Relaxed structures: Pb2SSe

In Pb2SSe, every Pb atom was replaced by Cd or Sn. Each began in the structure of Pb2SSe, and the atoms and the lattice relaxed within its symmetry.

Pb2SSe (Amm2), unstable to distortion according to a learned potential, relaxed in LDA (SIESTA):
{"group": "Amm2", "cell": {"a": 4.345, "b": 4.143, "c": 11.551}, "sites": [["Pb", "2a", 0, 0, 0.3771], ["Pb", "2b", 0.5, 0, 0.6288], ["S", "2b", 0.5, 0, 0.8635], ["Se", "2a", 0, 0, 0.1307]]}

Cd2SSe (Amm2), unstable to distortion according to a learned potential, relaxed in rev-vdW-DF2 (Quantum ESPRESSO):
{"group": "Amm2", "cell": {"a": 3.891, "b": 3.819, "c": 12.43}, "sites": [["Cd", "2a", 0, 0, 0.3498], ["Cd", "2b", 0.5, 0, 0.6584], ["S", "2b", 0.5, 0, 0.869], ["Se", "2a", 0, 0, 0.1228]]}

Cd2SSe (Amm2), unstable to distortion according to a learned potential, relaxed in LDA (SIESTA):
{"group": "Amm2", "cell": {"a": 3.812, "b": 3.744, "c": 12.229}, "sites": [["Cd", "2a", 0, 0, 0.3471], ["Cd", "2b", 0.5, 0, 0.6619], ["S", "2b", 0.5, 0, 0.8715], ["Se", "2a", 0, 0, 0.1195]]}

Sn2SSe (Amm2), relaxed in rev-vdW-DF2 (Quantum ESPRESSO):
{"group": "Amm2", "cell": {"a": 4.198, "b": 4.188, "c": 11.638}, "sites": [["S", "2b", 0.5, 0, 0.8526], ["Se", "2a", 0, 0, 0.1416], ["Sn", "2a", 0, 0, 0.3768], ["Sn", "2b", 0.5, 0, 0.6291]]}

Sn2SSe (Amm2), relaxed in LDA (SIESTA):
{"group": "Amm2", "cell": {"a": 4.134, "b": 4.126, "c": 11.352}, "sites": [["S", "2b", 0.5, 0, 0.8548], ["Se", "2a", 0, 0, 0.1391], ["Sn", "2a", 0, 0, 0.3809], ["Sn", "2b", 0.5, 0, 0.6252]]}

Sn2SSe (Amm2), held on the lattice of Pb2SSe, relaxed in rev-vdW-DF2 (Quantum ESPRESSO):
{"group": "Amm2", "cell": {"a": 4.384, "b": 4.218, "c": 11.854}, "sites": [["S", "2b", 0.5, 0, 0.8526], ["Se", "2a", 0, 0, 0.1417], ["Sn", "2a", 0, 0, 0.3717], ["Sn", "2b", 0.5, 0, 0.634]]}

Sn2SSe (Amm2), held on the lattice of Pb2SSe, relaxed in LDA (SIESTA):
{"group": "Amm2", "cell": {"a": 4.343, "b": 4.144, "c": 11.552}, "sites": [["S", "2b", 0.5, 0, 0.8552], ["Se", "2a", 0, 0, 0.1386], ["Sn", "2a", 0, 0, 0.3762], ["Sn", "2b", 0.5, 0, 0.63]]}
